ZrTaNb2Ge2 (P4mm)

ZrTaNb2Ge2 was modelled from ZrTaV2Ge2 (P4mm) by replacing V by Nb.

Our DFT code relaxed the cell in r2SCAN, with our DFT code's soft PAW datasets, plane waves to 500 eV, Gaussian smearing of 0.1 eV. A copy was also relaxed with the hybrid HSE06 (our DFT code), PBEsol (our DFT code) and the machine-learned potential PET-OMat-S.

Computing times, on virtual CPUs of a shared AMD EPYC server
Method | k-points | One run
r2SCAN (our DFT code) | 10×10×5 | 68 s on 1 CPU
PBEsol (our DFT code) | 10×10×5 | 52 s on 1 CPU
LAK (VASP) | 10×10×5 | not given
r2SCAN-L (VASP) | 10×10×5 | not given
HSE06 (our DFT code) | 8×8×4 | 51 s on 4 CPUs
PET-OMat-S | n/a | under 1 s on 1 CPU
One run is the wall time to compute the 6-atom cell from scratch, at fixed geometry with those k-points, plus any analysis of its bands, orbitals and charges, which differs between methods.

HSE06 tends to make a metal's bands too wide and its moments too large, so a GGA is often nearer to measurement. The density of states is a broadened average over interpolated bands, and can be 20% or more from the value at the Fermi level itself.

The crystal is tetragonal (P4mm). Its primitive cell in extended XYZ format, in Å:
6
Lattice="3.7949 0 0 0 3.7949 0 0 0 7.42" pbc="T T T"
Nb 1.897 0 4.683
Nb 0 1.897 4.683
Ge 0 0 2.702
Ge 1.897 1.897 6.704
Zr 0 0 7.419
Ta 1.897 1.897 2.025

Formation energy (eV/atom): r2SCAN gives −0.543, HSE06 gives −0.613, PBEsol gives −0.536, PET-OMat-S gives −0.467
Volume per atom (Å³): r2SCAN gives 17.81, HSE06 gives 17.66, PBEsol gives 17.40, PET-OMat-S gives 18.07
Bulk modulus (GPa): PET-OMat-S gives 162
Density of states at E_F (states/eV per atom): r2SCAN gives 0.38, HSE06 gives 0.26, PBEsol gives 0.42
Highest phonon at Γ (cm⁻¹): r2SCAN gives 310, HSE06 gives 317, PBEsol gives 312, PET-OMat-S gives 298

It has no band gap in r2SCAN, and the states at the Fermi level are mainly Nb d, Ta d and Zr d. It has none in HSE06 either.

At 0 K, r2SCAN finds no imaginary vibration at the zone centre, though PBEsol finds almost no stiffness against one strain.